Relaxed structures: NbRu5Si4

Films of NbRu5Si4 with (110) faces were cut to different thicknesses. Each has the bulk's composition, and bare surfaces. Indices refer to the conventional cell of the ordered crystal (P4/mmm). The in-plane lattice was held at the bulk's, and all atoms relaxed.

NbRu5Si4 (P4/mmm), relaxed in PBEsol:
{"group": "P4/mmm", "cell": {"a": 2.901, "c": 15.356}, "sites": [["Nb", "1a", 0, 0, 0], ["Ru", "1d", 0.5, 0.5, 0.5], ["Ru", "2h", 0.5, 0.5, 0.1239], ["Ru", "2h", 0.5, 0.5, 0.3117], ["Si", "2g", 0, 0, 0.2106], ["Si", "2g", 0, 0, 0.4042]]}

The (110) surface of NbRu5Si4 (P4/mmm), 4.1 Å film, relaxed in r2SCAN:
20
Lattice="15.4147 0 0 0 4.1109 0 0 0 15.0517" pbc="T T F"
Nb 0 2.055 6.311
Ru 4.61 0 6.54
Ru 7.707 0 6.533
Ru 10.805 0 6.54
Si 3.114 2.055 6.494
Si 12.301 2.055 6.494
Ru 1.583 0 6.59
Ru 13.832 0 6.59
Si 6.157 2.055 6.614
Si 9.258 2.055 6.614
Si 6.157 0 8.437
Si 9.258 0 8.437
Ru 1.583 2.055 8.462
Ru 4.61 2.055 8.512
Ru 7.707 2.055 8.518
Ru 10.805 2.055 8.512
Ru 13.832 2.055 8.462
Si 3.114 0 8.558
Si 12.301 0 8.558
Nb 0 0 8.741

The (110) surface of NbRu5Si4 (P4/mmm), 4.1 Å film, relaxed in PBEsol:
20
Lattice="15.3561 0 0 0 4.1026 0 0 0 15.0517" pbc="T T F"
Nb 0 2.051 6.321
Ru 4.591 0 6.541
Ru 7.678 0 6.536
Ru 10.765 0 6.541
Si 3.111 2.051 6.484
Si 12.245 2.051 6.484
Ru 1.576 0 6.599
Ru 13.78 0 6.599
Si 6.136 2.051 6.601
Si 9.22 2.051 6.601
Si 6.136 0 8.451
Si 9.22 0 8.451
Ru 1.576 2.051 8.452
Ru 4.591 2.051 8.511
Ru 7.678 2.051 8.516
Ru 10.765 2.051 8.511
Ru 13.78 2.051 8.452
Si 3.111 0 8.567
Si 12.245 0 8.567
Nb 0 0 8.731

The (110) surface of NbRu5Si4 (P4/mmm), 6.2 Å film, relaxed in r2SCAN:
30
Lattice="15.4147 0 0 0 4.1109 0 0 0 17.1034" pbc="T T F"
Nb 0 2.055 6.219
Si 3.109 2.055 6.426
Si 12.306 2.055 6.426
Si 6.158 2.055 6.545
Si 9.257 2.055 6.545
Ru 1.727 0 6.571
Ru 4.694 0 6.603
Ru 7.707 0 6.611
Ru 10.72 0 6.603
Ru 13.687 0 6.571
Nb 0 0 8.552
Si 3.193 0 8.552
Si 6.191 0 8.552
Si 9.224 0 8.552
Si 12.222 0 8.552
Ru 1.581 2.055 8.552
Ru 4.593 2.055 8.552
Ru 7.707 2.055 8.552
Ru 10.822 2.055 8.552
Ru 13.834 2.055 8.552
Ru 1.727 0 10.533
Ru 4.694 0 10.501
Ru 7.707 0 10.492
Ru 10.72 0 10.501
Ru 13.687 0 10.533
Si 6.158 2.055 10.559
Si 9.257 2.055 10.559
Si 3.109 2.055 10.677
Si 12.306 2.055 10.677
Nb 0 2.055 10.885

The (110) surface of NbRu5Si4 (P4/mmm), 6.2 Å film, relaxed in PBEsol:
30
Lattice="15.3561 0 0 0 4.1026 0 0 0 17.1034" pbc="T T F"
Nb 0 2.051 6.255
Si 3.118 2.051 6.425
Si 12.238 2.051 6.425
Si 6.15 2.051 6.527
Si 9.206 2.051 6.527
Ru 1.729 0 6.583
Ru 4.69 0 6.605
Ru 7.678 0 6.613
Ru 10.667 0 6.605
Ru 13.627 0 6.583
Nb 0 0 8.552
Si 3.184 0 8.552
Si 6.17 0 8.552
Si 9.186 0 8.552
Si 12.172 0 8.552
Ru 1.564 2.051 8.552
Ru 4.556 2.051 8.552
Ru 7.678 2.051 8.552
Ru 10.8 2.051 8.552
Ru 13.792 2.051 8.552
Ru 1.729 0 10.52
Ru 4.69 0 10.498
Ru 7.678 0 10.49
Ru 10.667 0 10.498
Ru 13.627 0 10.52
Si 6.15 2.051 10.577
Si 9.206 2.051 10.577
Si 3.118 2.051 10.679
Si 12.238 2.051 10.679
Nb 0 2.051 10.848

The (110) surface of NbRu5Si4 (P4/mmm), 8.2 Å film, relaxed in r2SCAN:
40
Lattice="15.4147 0 0 0 4.1109 0 0 0 19.1551" pbc="T T F"
Si 3.198 2.055 6.414
Si 12.217 2.055 6.414
Si 6.234 2.055 6.517
Si 9.181 2.055 6.517
Ru 1.808 0 6.557
Ru 4.737 0 6.576
Ru 7.707 0 6.586
Ru 10.677 0 6.576
Ru 13.607 0 6.557
Nb 0 2.055 6.608
Si 3.277 0 8.506
Si 6.226 0 8.511
Si 9.189 0 8.511
Si 12.138 0 8.506
Nb 0 0 8.614
Ru 1.917 2.055 8.556
Ru 4.804 2.055 8.599
Ru 7.707 2.055 8.602
Ru 10.611 2.055 8.599
Ru 13.498 2.055 8.556
Nb 0 2.055 10.541
Ru 1.917 0 10.599
Ru 4.804 0 10.556
Ru 7.707 0 10.553
Ru 10.611 0 10.556
Ru 13.498 0 10.599
Si 3.277 2.055 10.649
Si 6.226 2.055 10.645
Si 9.189 2.055 10.645
Si 12.138 2.055 10.649
Nb 0 0 12.547
Si 6.234 0 12.639
Si 9.181 0 12.639
Ru 1.808 2.055 12.598
Ru 4.737 2.055 12.579
Ru 7.707 2.055 12.569
Ru 10.677 2.055 12.579
Ru 13.607 2.055 12.598
Si 3.198 0 12.741
Si 12.217 0 12.741

The (110) surface of NbRu5Si4 (P4/mmm), 8.2 Å film, relaxed in PBEsol:
40
Lattice="15.3561 0 0 0 4.1026 0 0 0 19.1551" pbc="T T F"
Si 3.185 2.051 6.408
Si 12.171 2.051 6.408
Si 6.205 2.051 6.503
Si 9.151 2.051 6.503
Ru 1.794 0 6.57
Ru 4.715 0 6.583
Ru 7.678 0 6.589
Ru 10.641 0 6.583
Ru 13.562 0 6.57
Nb 0 2.051 6.609
Si 3.26 0 8.515
Si 6.202 0 8.515
Si 9.154 0 8.515
Si 12.096 0 8.515
Nb 0 0 8.607
Ru 1.889 2.051 8.557
Ru 4.775 2.051 8.602
Ru 7.678 2.051 8.602
Ru 10.582 2.051 8.602
Ru 13.467 2.051 8.557
Nb 0 2.051 10.548
Ru 1.889 0 10.598
Ru 4.775 0 10.554
Ru 7.678 0 10.553
Ru 10.582 0 10.554
Ru 13.467 0 10.598
Si 3.26 2.051 10.64
Si 6.202 2.051 10.64
Si 9.154 2.051 10.64
Si 12.096 2.051 10.64
Nb 0 0 12.547
Ru 1.794 2.051 12.585
Ru 4.715 2.051 12.573
Ru 7.678 2.051 12.566
Ru 10.641 2.051 12.573
Ru 13.562 2.051 12.585
Si 3.185 0 12.747
Si 6.205 0 12.652
Si 9.151 0 12.652
Si 12.171 0 12.747
